Relaxed structures: SrHfB2C2

In SrHfB2C2, one C atom in 8 was replaced by N, O or P. All runs used one cell of 24 atoms, in which the atoms and the lattice relaxed.

N substituting for C in SrHfB2C2 (P-3m1), 1 in 8, relaxed in r2SCAN (VASP):
{"group": "P3m1", "cell": {"a": 5.921, "c": 8.228}, "sites": [["B", "1a", 0, 0, 0.2248], ["B", "1c", "2/3", "1/3", 0.7764], ["B", "3d", 0.0014, 0.5007, 0.2249], ["B", "3d", 0.1699, 0.3397, 0.7773], ["C", "1c", "2/3", "1/3", 0.2304], ["C", "3d", 0.1669, 0.3338, 0.2301], ["C", "3d", 0.5005, 0.001, 0.7689], ["Hf", "1b", "1/3", "2/3", 0.0012], ["Hf", "3d", 0.3358, 0.1679, 0.0025], ["N", "1a", 0, 0, 0.7588], ["Sr", "1b", "1/3", "2/3", 0.5001], ["Sr", "3d", 0.3322, 0.1661, 0.499]]}

N substituting for C in SrHfB2C2 (P-3m1), 1 in 8, relaxed in PBEsol (VASP):
{"group": "P3m1", "cell": {"a": 5.895, "c": 8.126}, "sites": [["B", "1a", 0, 0, 0.2255], ["B", "1c", "2/3", "1/3", 0.7751], ["B", "3d", 0.0014, 0.5007, 0.2258], ["B", "3d", 0.1692, 0.3383, 0.776], ["C", "1c", "2/3", "1/3", 0.2285], ["C", "3d", 0.1668, 0.3337, 0.2287], ["C", "3d", 0.5007, 0.0015, 0.7706], ["Hf", "1b", "1/3", "2/3", 0.0008], ["Hf", "3d", 0.3355, 0.1678, 0.0022], ["N", "1a", 0, 0, 0.7625], ["Sr", "1b", "1/3", "2/3", 0.5007], ["Sr", "3d", 0.3324, 0.1662, 0.499]]}

O substituting for C in SrHfB2C2 (P-3m1), 1 in 8, relaxed in r2SCAN (VASP):
24
Lattice="2.9915 -5.2277 0.1014 3.0315 5.2508 0 0.1399 -0.0808 8.3341" pbc="T T T"
Hf 0.033 -0.057 0.06
Hf 1.579 2.62 0.06
Hf 1.579 -2.665 0.218
B 1.539 0.859 1.875
B 3.049 3.487 1.907
C 3.019 -3.497 2.034
B 3.023 -1.717 1.961
C 1.532 -0.871 1.974
C 4.533 -0.87 1.962
B 4.511 0.86 1.961
C 3.033 1.729 1.974
Sr 4.513 -2.519 4.099
Sr 5.951 -0.029 4.099
Sr 4.54 2.626 4.151
Sr 2.933 0.053 4.518
O 1.083 1.122 5.578
B 3.093 -3.539 6.491
C 3.125 -1.848 6.601
B 4.691 -0.962 6.612
C 4.675 0.838 6.601
C 3.231 3.382 6.571
B 1.677 -1.169 6.778
B 3.364 1.752 6.778
Hf 3.168 -0.082 8.382

O substituting for C in SrHfB2C2 (P-3m1), 1 in 8, relaxed in PBEsol (VASP):
24
Lattice="2.9802 -5.1986 0.088 3.012 5.2169 0 0.1228 -0.0709 8.208" pbc="T T T"
Hf 3.012 -0.003 0.055
Hf 1.558 2.606 0.062
Hf 3.037 5.168 0.062
Hf 1.56 -2.643 0.196
B 3.005 -1.713 1.936
C 1.518 -0.866 1.93
C 4.508 -0.867 1.924
B 1.524 0.856 1.857
B 4.489 0.857 1.936
C 3.013 1.722 1.93
B 3.027 3.466 1.888
C 3.001 -3.475 1.981
Sr 4.491 -2.519 4.05
Sr 5.93 -0.027 4.05
Sr 4.512 2.608 4.098
Sr 2.926 0.046 4.373
O 1.115 1.092 5.553
B 3.069 -3.515 6.397
C 3.101 -1.819 6.488
B 4.64 -0.944 6.496
C 4.629 0.827 6.488
C 3.181 3.377 6.466
B 1.647 -1.14 6.634
B 3.314 1.747 6.634

P substituting for C in SrHfB2C2 (P-3m1), 1 in 8, relaxed in r2SCAN (VASP):
{"group": "P3m1", "cell": {"a": 6.039, "c": 8.295}, "sites": [["B", "1a", 0, 0, 0.2227], ["B", "1c", "2/3", "1/3", 0.778], ["B", "3d", 0.1815, 0.3631, 0.7818], ["B", "3d", 0.5002, 0.0004, 0.2242], ["C", "1c", "2/3", "1/3", 0.2273], ["C", "3d", 0.0043, 0.5021, 0.773], ["C", "3d", 0.1661, 0.3323, 0.2298], ["Hf", "1b", "1/3", "2/3", 0.0091], ["Hf", "3d", 0.3362, 0.1681, 0.0041], ["P", "1a", 0, 0, 0.756], ["Sr", "1b", "1/3", "2/3", 0.4934], ["Sr", "3d", 0.3391, 0.1696, 0.4916]]}

P substituting for C in SrHfB2C2 (P-3m1), 1 in 8, relaxed in PBEsol (VASP):
{"group": "P3m1", "cell": {"a": 6.015, "c": 8.189}, "sites": [["B", "1a", 0, 0, 0.2235], ["B", "1c", "2/3", "1/3", 0.7769], ["B", "3d", 0.1819, 0.3637, 0.7807], ["B", "3d", 0.5002, 0.0003, 0.225], ["C", "1c", "2/3", "1/3", 0.226], ["C", "3d", 0.0032, 0.5016, 0.7749], ["C", "3d", 0.1662, 0.3323, 0.2281], ["Hf", "1b", "1/3", "2/3", 0.0088], ["Hf", "3d", 0.3362, 0.1681, 0.0039], ["P", "1a", 0, 0, 0.7568], ["Sr", "1b", "1/3", "2/3", 0.4937], ["Sr", "3d", 0.339, 0.1695, 0.4922]]}
